Relaxed structures: Mg2PN3

In Mg2PN3, one Mg atom in 16 was replaced by Mn, Ag or Sb. All runs used one cell of 48 atoms, in which the atoms and the lattice relaxed.

Mn substituting for Mg in Mg2PN3 (Cmc21), 1 in 16, spin-polarized, relaxed in HSE06:
48
Lattice="0.0012 -5.6481 -4.7173 0.0004 5.6469 -4.7159 9.7117 -0.0007 -0.0016" pbc="T T T"
N 4.83 -0.62 -8.844
P 4.847 -0.911 -7.183
P 0.001 1.912 -7.171
Mg 1.593 -0.94 -7.074
Mg 8.138 -0.931 -7.088
Mg 3.268 1.883 -7.074
Mg 6.44 1.899 -7.07
N 6.225 -1.711 -6.894
N 3.497 -1.715 -6.826
N 1.361 1.11 -6.832
N 8.347 1.118 -6.837
N 0.003 -2.206 -6.481
N 4.859 0.613 -6.48
N 0.003 3.443 -6.481
P 4.839 -4.741 -4.816
P 0.018 -1.914 -4.816
Mn 6.468 -1.905 -4.751
P 4.858 0.911 -4.815
P 0.004 3.736 -4.814
Mg 1.585 -4.714 -4.721
Mg 8.128 -4.708 -4.72
Mg 3.287 -1.89 -4.713
Mg 1.585 0.934 -4.718
Mg 8.124 0.941 -4.724
Mg 3.265 3.754 -4.731
Mg 6.44 3.768 -4.688
N 6.215 -3.967 -4.466
N 3.486 -3.937 -4.471
N 1.379 -1.119 -4.48
N 8.378 -1.098 -4.471
N 3.493 1.708 -4.48
N 6.22 1.709 -4.48
N 1.367 4.53 -4.473
N 8.357 4.538 -4.478
N 0.004 -3.442 -4.122
N 4.855 -0.613 -4.112
N 9.711 2.205 -4.124
P 9.709 1.91 -2.459
Mg 1.586 -0.938 -2.367
P 4.854 -0.911 -2.446
Mg 8.119 -0.939 -2.354
Mg 3.264 1.888 -2.366
Mg 6.438 1.876 -2.37
N 3.49 -1.713 -2.121
N 6.212 -1.698 -2.077
N 1.36 1.111 -2.12
N 8.345 1.116 -2.117
N 4.842 0.624 -1.763

Mn substituting for Mg in Mg2PN3 (Cmc21), 1 in 16, spin-polarized, relaxed in PBEsol:
48
Lattice="0.0022 -5.6617 -4.7274 -0.0002 5.6587 -4.7238 9.727 -0.0021 -0.002" pbc="T T T"
N 4.851 -0.619 -8.861
P 4.857 -0.909 -7.19
P 9.723 1.909 -7.185
Mg 1.594 -0.946 -7.09
Mg 8.151 -0.937 -7.087
Mg 3.272 1.881 -7.085
Mg 6.45 1.918 -7.098
N 6.239 -1.718 -6.887
N 3.499 -1.718 -6.837
N 1.364 1.106 -6.841
N 8.348 1.115 -6.849
N 0.005 -2.215 -6.501
N 4.876 0.625 -6.496
N 9.722 3.451 -6.5
P 4.844 -4.744 -4.829
P 0.014 -1.925 -4.829
Mn 6.485 -1.912 -4.788
P 4.877 0.916 -4.819
P 0.001 3.746 -4.821
Mg 1.584 -4.729 -4.733
Mg 8.136 -4.717 -4.732
Mg 3.302 -1.893 -4.715
Mg 1.585 0.934 -4.724
Mg 8.126 0.937 -4.732
Mg 3.28 3.76 -4.74
Mg 6.457 3.777 -4.688
N 3.48 -3.945 -4.48
N 6.223 -3.942 -4.491
N 1.378 -1.12 -4.487
N 8.365 -1.117 -4.495
N 3.496 1.705 -4.485
N 6.236 1.725 -4.472
N 1.379 4.537 -4.484
N 8.369 4.553 -4.472
N 0.002 -3.46 -4.136
N 4.896 -0.629 -4.13
N 9.722 2.2 -4.14
P 4.87 -0.92 -2.451
P 9.723 1.904 -2.467
Mg 8.123 -0.95 -2.373
Mg 1.586 -0.945 -2.369
Mg 3.269 1.893 -2.369
Mg 6.45 1.882 -2.36
N 3.493 -1.722 -2.135
N 6.227 -1.704 -2.056
N 1.367 1.106 -2.126
N 8.354 1.103 -2.124
N 4.848 0.629 -1.773

Mn substituting for Mg in Mg2PN3 (Cmc21), 1 in 16, spin-polarized, relaxed in r2SCAN:
48
Lattice="0.0015 -5.6544 -4.7204 0.0002 5.6526 -4.7182 9.7238 -0.0011 -0.0018" pbc="T T T"
N 4.838 -0.622 -8.853
P 4.853 -0.912 -7.187
P 9.724 1.91 -7.178
Mg 1.595 -0.944 -7.076
Mg 8.148 -0.934 -7.085
Mg 3.272 1.882 -7.074
Mg 6.448 1.905 -7.075
N 6.234 -1.715 -6.896
N 3.501 -1.718 -6.83
N 1.363 1.109 -6.835
N 8.354 1.117 -6.842
N 0.004 -2.208 -6.49
N 4.868 0.617 -6.488
N 0.001 3.449 -6.489
P 4.843 -4.743 -4.821
P 0.018 -1.917 -4.821
Mn 6.481 -1.909 -4.759
P 4.867 0.915 -4.817
P 0.003 3.742 -4.818
Mg 1.586 -4.719 -4.721
Mg 8.137 -4.711 -4.721
Mg 3.295 -1.891 -4.711
Mg 1.586 0.935 -4.717
Mg 8.13 0.942 -4.723
Mg 3.271 3.758 -4.731
Mg 6.45 3.774 -4.684
N 6.222 -3.963 -4.474
N 3.487 -3.94 -4.474
N 1.381 -1.119 -4.483
N 8.383 -1.101 -4.478
N 3.496 1.709 -4.483
N 6.229 1.715 -4.478
N 1.372 4.535 -4.477
N 8.367 4.545 -4.478
N 0.004 -3.449 -4.129
N 4.87 -0.619 -4.12
N 9.721 2.203 -4.132
P 9.721 1.908 -2.462
Mg 1.588 -0.942 -2.365
P 4.862 -0.916 -2.449
Mg 8.126 -0.943 -2.357
Mg 3.267 1.889 -2.364
Mg 6.446 1.878 -2.364
N 3.493 -1.717 -2.126
N 6.221 -1.701 -2.071
N 1.363 1.109 -2.123
N 8.354 1.113 -2.12
N 4.846 0.627 -1.769

Ag substituting for Mg in Mg2PN3 (Cmc21), 1 in 16, spin-polarized, relaxed in HSE06:
48
Lattice="0.0001 -5.6765 -4.7091 0.0125 5.6704 -4.7018 9.746 0.0106 -0.0128" pbc="T T T"
N 4.842 -0.663 -8.824
P 4.855 -0.913 -7.163
P 9.752 1.939 -7.167
Mg 6.455 1.907 -7.094
Mg 1.618 -0.949 -7.044
Mg 8.194 -0.912 -7.048
Mg 3.269 1.882 -7.035
N 6.27 -1.702 -6.919
N 3.531 -1.745 -6.802
N 1.355 1.105 -6.814
N 8.374 1.159 -6.842
N 0.027 -2.223 -6.471
N 4.874 0.61 -6.47
N 0.023 3.462 -6.465
P 4.838 -4.798 -4.806
P 0.071 -1.917 -4.813
P 4.855 0.938 -4.807
P 0.017 3.755 -4.798
Mg 1.581 -4.742 -4.707
Mg 8.167 -4.716 -4.712
Mg 3.34 -1.938 -4.703
Ag 6.526 -1.9 -4.706
Mg 1.58 0.918 -4.701
Mg 8.142 0.992 -4.725
Mg 3.271 3.767 -4.721
Mg 6.488 3.791 -4.7
N 6.237 -4.102 -4.46
N 1.453 -1.156 -4.486
N 8.543 -0.988 -4.475
N 3.485 1.74 -4.5
N 6.219 1.735 -4.465
N 1.381 4.552 -4.454
N 8.402 4.568 -4.473
N 3.494 -3.989 -4.445
N 0.008 -3.443 -4.117
N 4.771 -0.562 -4.095
N 9.752 2.233 -4.128
P 4.841 -0.899 -2.463
P 9.747 1.932 -2.466
Mg 1.604 -0.951 -2.371
Mg 8.172 -0.91 -2.385
Mg 3.264 1.89 -2.379
Mg 6.457 1.89 -2.325
N 3.512 -1.739 -2.11
N 6.236 -1.682 -2.141
N 1.361 1.105 -2.126
N 8.379 1.148 -2.118
N 4.827 0.618 -1.761

Ag substituting for Mg in Mg2PN3 (Cmc21), 1 in 16, spin-polarized, relaxed in PBEsol:
48
Lattice="-0.0006 -5.6939 -4.7181 0.0106 5.6881 -4.7112 9.7674 0.0096 -0.0101" pbc="T T T"
N 4.835 -0.658 -8.848
P 4.868 -0.917 -7.179
P 9.769 1.94 -7.176
Mg 1.62 -0.954 -7.057
Mg 8.208 -0.915 -7.054
Mg 6.465 1.925 -7.101
N 6.286 -1.709 -6.964
Mg 3.275 1.883 -7.047
N 8.382 1.159 -6.852
N 3.533 -1.753 -6.816
N 1.359 1.103 -6.825
N 0.026 -2.229 -6.488
N 4.885 0.616 -6.486
N 0.019 3.476 -6.483
P 4.84 -4.804 -4.816
P 0.071 -1.924 -4.821
P 4.872 0.938 -4.814
P 0.016 3.77 -4.807
Mg 1.579 -4.759 -4.718
Mg 8.179 -4.724 -4.717
Mg 3.359 -1.941 -4.708
Ag 6.563 -1.921 -4.732
Mg 1.579 0.919 -4.707
Mg 8.153 0.993 -4.73
Mg 3.279 3.772 -4.731
Mg 6.502 3.809 -4.678
N 6.247 -4.106 -4.463
N 3.487 -3.994 -4.454
N 1.46 -1.157 -4.493
N 8.558 -0.991 -4.478
N 3.489 1.738 -4.505
N 6.236 1.746 -4.47
N 1.392 4.566 -4.464
N 8.421 4.593 -4.476
N 0.008 -3.46 -4.129
N 4.804 -0.575 -4.105
N 9.769 2.235 -4.14
P 4.859 -0.904 -2.462
P 9.764 1.933 -2.47
Mg 1.606 -0.958 -2.373
Mg 8.181 -0.918 -2.384
Mg 3.267 1.895 -2.382
Mg 6.466 1.902 -2.323
N 3.517 -1.749 -2.119
N 6.252 -1.687 -2.11
N 1.365 1.101 -2.133
N 8.387 1.146 -2.121
N 4.833 0.629 -1.77

Ag substituting for Mg in Mg2PN3 (Cmc21), 1 in 16, spin-polarized, relaxed in r2SCAN:
48
Lattice="-0.0015 -5.6831 -4.7146 0.0122 5.6777 -4.7082 9.7604 0.0117 -0.0109" pbc="T T T"
N 4.83 -0.662 -8.842
P 4.861 -0.917 -7.178
P 9.765 1.941 -7.174
Mg 8.204 -0.911 -7.059
Mg 6.461 1.914 -7.093
N 6.28 -1.704 -6.96
Mg 1.621 -0.952 -7.049
Mg 3.273 1.881 -7.041
N 8.383 1.162 -6.851
N 3.535 -1.751 -6.808
N 1.357 1.104 -6.822
N 0.024 -2.222 -6.481
N 4.879 0.61 -6.481
N 0.024 3.469 -6.477
P 4.836 -4.8 -4.813
P 0.074 -1.916 -4.818
P 4.863 0.937 -4.813
P 0.018 3.764 -4.806
Mg 1.58 -4.747 -4.711
Mg 8.174 -4.714 -4.712
Mg 3.35 -1.938 -4.705
Ag 6.56 -1.911 -4.72
Mg 1.581 0.921 -4.703
Mg 8.153 0.997 -4.729
Mg 3.273 3.768 -4.729
Mg 6.495 3.801 -4.685
N 6.239 -4.113 -4.455
N 3.491 -3.989 -4.451
N 1.46 -1.155 -4.492
N 8.567 -0.979 -4.469
N 3.489 1.74 -4.505
N 6.228 1.737 -4.473
N 1.386 4.558 -4.459
N 8.416 4.582 -4.482
N 0.008 -3.449 -4.125
N 4.782 -0.566 -4.099
N 9.764 2.236 -4.135
P 4.849 -0.901 -2.464
P 9.758 1.935 -2.468
Mg 1.607 -0.954 -2.372
Mg 8.18 -0.911 -2.374
Mg 3.266 1.891 -2.38
Mg 6.463 1.893 -2.328
N 3.516 -1.743 -2.114
N 6.243 -1.681 -2.124
N 1.361 1.104 -2.13
N 8.386 1.153 -2.118
N 4.83 0.625 -1.766

Sb substituting for Mg in Mg2PN3 (Cmc21), 1 in 16, spin-polarized, relaxed in HSE06:
48
Lattice="0.0117 -5.6934 -4.7766 0.0222 5.6905 -4.773 9.7471 0.0088 -0.0348" pbc="T T T"
N 4.74 -0.677 -8.951
Mg 8.246 -0.881 -7.352
P 4.844 -0.934 -7.299
P 0.055 1.934 -7.254
N 6.304 -1.717 -7.176
Mg 1.66 -0.957 -7.143
Mg 3.302 1.922 -7.134
Mg 6.462 1.887 -7.077
N 3.565 -1.793 -6.861
N 1.399 1.107 -6.918
N 8.432 1.159 -6.935
N 9.765 -2.206 -6.585
N 0.083 3.468 -6.554
N 4.853 0.56 -6.544
Sb 6.692 -2.064 -4.954
Mg 8.187 -4.715 -4.862
P 0.107 -1.928 -4.88
P 4.816 0.933 -4.882
P 0.045 3.774 -4.885
P 4.829 -4.834 -4.825
Mg 1.625 -4.744 -4.78
Mg 3.363 -1.927 -4.769
Mg 1.611 0.943 -4.81
Mg 8.196 0.991 -4.822
Mg 3.226 3.799 -4.848
Mg 6.433 3.833 -4.779
N 1.468 -1.138 -4.574
N 6.231 1.704 -4.618
N 3.487 1.816 -4.614
N 8.411 4.587 -4.65
N 3.525 -3.963 -4.467
N 8.574 -1.004 -4.484
N 1.372 4.592 -4.483
N 6.253 -4.264 -4.352
N 0.042 -3.449 -4.163
N 0.027 2.25 -4.164
N 4.606 -0.449 -4.043
Mg 1.61 -0.924 -2.462
P 4.819 -0.87 -2.466
Mg 6.469 1.844 -2.549
P 0.011 1.94 -2.494
Mg 3.289 1.888 -2.458
Mg 8.164 -0.93 -2.345
N 8.391 1.144 -2.208
N 3.485 -1.711 -2.111
N 6.204 -1.672 -2.135
N 1.371 1.132 -2.146
N 4.858 0.657 -1.724

Sb substituting for Mg in Mg2PN3 (Cmc21), 1 in 16, spin-polarized, relaxed in PBEsol:
48
Lattice="-0.0004 -5.7131 -4.7758 0.0273 5.7085 -4.7701 9.7881 0.0235 -0.0275" pbc="T T T"
N 4.764 -0.689 -8.956
P 4.86 -0.94 -7.292
Mg 8.276 -0.872 -7.326
P 0.048 1.943 -7.251
N 6.328 -1.721 -7.153
Mg 1.662 -0.961 -7.131
Mg 3.301 1.916 -7.133
Mg 6.478 1.905 -7.082
N 3.57 -1.805 -6.864
N 1.394 1.104 -6.908
N 8.448 1.183 -6.94
N 0.013 -2.212 -6.55
N 4.868 0.572 -6.552
N 0.083 3.486 -6.555
Sb 6.736 -2.04 -4.918
P 0.116 -1.918 -4.874
P 4.836 0.939 -4.881
P 0.046 3.794 -4.879
P 4.824 -4.851 -4.833
Mg 1.604 -4.763 -4.78
Mg 8.204 -4.696 -4.834
Mg 3.381 -1.947 -4.769
Mg 1.601 0.94 -4.793
Mg 8.223 1.026 -4.818
Mg 3.247 3.803 -4.834
Mg 6.474 3.854 -4.774
N 1.502 -1.147 -4.576
N 6.251 1.726 -4.61
N 3.489 1.806 -4.599
N 8.446 4.631 -4.637
N 3.505 -3.988 -4.475
N 8.653 -0.939 -4.458
N 1.388 4.608 -4.479
N 6.248 -4.255 -4.369
N 0.037 -3.453 -4.167
N 0.019 2.26 -4.165
N 4.653 -0.478 -4.066
Mg 1.618 -0.934 -2.457
P 4.843 -0.882 -2.469
Mg 6.482 1.861 -2.523
P 9.791 1.973 -2.515
Mg 3.29 1.891 -2.447
Mg 8.207 -0.904 -2.334
N 8.411 1.178 -2.183
N 3.504 -1.732 -2.115
N 6.243 -1.674 -2.137
N 1.369 1.127 -2.148
N 4.866 0.657 -1.74

Sb substituting for Mg in Mg2PN3 (Cmc21), 1 in 16, spin-polarized, relaxed in r2SCAN:
48
Lattice="0.0141 -5.6993 -4.7825 0.0189 5.6989 -4.7819 9.7621 0.0039 -0.034" pbc="T T T"
N 4.733 -0.677 -8.971
Mg 8.256 -0.887 -7.363
P 4.843 -0.934 -7.314
P 0.055 1.934 -7.265
N 6.309 -1.714 -7.21
Mg 1.661 -0.958 -7.151
Mg 3.308 1.926 -7.147
Mg 6.474 1.886 -7.076
N 3.565 -1.795 -6.869
N 1.405 1.109 -6.929
N 8.446 1.153 -6.94
N 9.779 -2.21 -6.596
N 4.854 0.564 -6.557
N 0.082 3.476 -6.569
Sb 6.704 -2.082 -4.969
Mg 8.201 -4.723 -4.869
P 0.11 -1.93 -4.886
P 4.824 0.936 -4.89
P 0.043 3.782 -4.895
Mg 3.223 3.803 -4.859
P 4.837 -4.838 -4.83
Mg 1.631 -4.748 -4.783
Mg 3.37 -1.925 -4.775
Mg 1.614 0.947 -4.816
Mg 8.208 0.985 -4.823
Mg 6.437 3.842 -4.78
N 8.421 4.591 -4.66
N 1.472 -1.136 -4.58
N 6.244 1.707 -4.631
N 3.492 1.819 -4.616
N 3.533 -3.96 -4.474
N 8.59 -1.011 -4.478
N 1.372 4.601 -4.49
N 6.267 -4.287 -4.339
N 0.044 -3.459 -4.173
N 0.027 2.25 -4.175
N 4.621 -0.453 -4.052
Mg 6.48 1.848 -2.557
Mg 1.611 -0.925 -2.465
P 4.828 -0.872 -2.47
P 0.011 1.94 -2.5
Mg 3.293 1.892 -2.457
Mg 8.175 -0.941 -2.344
N 8.401 1.138 -2.215
N 3.488 -1.712 -2.116
N 6.212 -1.677 -2.129
N 1.374 1.132 -2.148
N 4.868 0.664 -1.73
